Crystal record: Al7RhNi6Ag2 (I-42m)

Al7RhNi6Ag2 was modelled from Co4Ni3Ag (P-4m2; itself made from Ni by substitution) by replacing Co by Al, then replacing 12.5% of the Al by Rh in an ordered pattern.

Method
Structure relaxed by PBEsol in the program VASP. Relaxed separately: the machine-learned potential MACE-MPA-0.

Computing times, on virtual CPUs of a shared Intel Xeon server
Method | k-points | One run
PBEsol (VASP) | 6×6×6 | 3.8 min on 2 CPUs
r2SCAN (VASP) | 6×6×6 | 4.7 min on 6 CPUs
MACE-MPA-0 | n/a | under 1 s on 1 CPU
One run is the wall time to compute the 16-atom cell from scratch, at fixed geometry with those k-points, plus any analysis of its bands, orbitals and charges, which differs between methods.

The properties listed below are for a state with no moment on Ni. The density of states is a broadened average over interpolated bands, and can be 20% or more from the value at the Fermi level itself.

Properties
Property | Method and value
Formation energy (eV/atom) | PBEsol gives −0.416, MACE-MPA-0 gives −0.408
Volume per atom (Å³) | PBEsol gives 12.93, MACE-MPA-0 gives 13.29
Bulk modulus (GPa) | MACE-MPA-0 gives 142
Density of states within 0.4 eV of E_F (states/eV per atom) | PBEsol gives 0.47

It has no band gap in PBEsol.

Stability
At 0 K, MACE-MPA-0 finds no imaginary vibration in a supercell of 64 atoms.

Structure
The crystal is tetragonal (I-42m). Its primitive cell in POSCAR format:
Al7RhNi6Ag2
1.0
0 0 5.1021
0 -5.1021 0
7.9477 2.551 -2.551
Rh Al Ni Ag
1 7 6 2
Direct
0.25 0.75 0.5
0.75 0.25 0.5
0.25 0.25 0.5
0.75 0.75 0.5
0.5897 0.0897 0.7688
0.1791 0.6791 0.7688
0.9103 0.8209 0.2312
0.3209 0.4103 0.2312
0.4273 0.9273 0.2704
0.8431 0.3431 0.2704
0.0727 0.1569 0.7296
0.6569 0.5727 0.7296
0.9887 0.4887 0.9774
0.5113 0.0113 0.0226
0 0 0
0.5 0.5 0